Relaxed structures: Sc4SeS5

In a sheet of Sc4SeS5, every Sc atom was replaced by Ga or Bi. Each began in the structure of Sc4SeS5, and the atoms and the in-plane lattice relaxed within its symmetry.

A sheet of Ga4SeS5, unstable to distortion according to a learned potential, relaxed in PBE (doubtful):
10
Lattice="1.7848 7.7645 0 -3.5695 0 0 0 0 18.9998" pbc="T T F"
Se 0 7.457 5.656
Ga -1.785 6.05 6.08
S -1.785 3.888 6.568
Ga 0 3.556 8.267
S -1.785 2.306 9.384
S 0 5.447 9.645
Ga -1.785 4.199 10.765
S 0 3.848 12.46
Ga 0 1.666 12.866
S -1.785 0.406 13.201

A sheet of Bi4SeS5, unstable to distortion according to a learned potential, relaxed in PBE:
10
Lattice="1.9853 7.417 0 -3.9705 0 0 0 0 19.9775" pbc="T T F"
Se -1.985 0.679 6.544
S -1.985 4.638 6.742
Bi -1.985 6.899 8.042
Bi 0 3.33 8.172
S 0 5.258 9.945
S -1.985 2.149 10.031
Bi -1.985 4.065 11.805
Bi 0 0.491 11.95
S 0 2.769 13.235
S 0 6.807 13.297

A sheet of Ga4SeS5, held on the lattice of Sc4SeS5, relaxed in PBE (doubtful):
10
Lattice="1.767 6.9383 0 -3.5339 0 0 0 0 19.7147" pbc="T T F"
Se 0 5.281 4.969
Ga -1.767 4.124 5.89
S -1.767 2.307 7.162
Ga 0 2.675 8.852
S 0 4.957 9.384
S -1.767 1.967 10.383
Ga -1.767 4.25 10.916
S 0 4.613 12.607
Ga 0 2.778 13.858
S -1.767 1.74 14.663
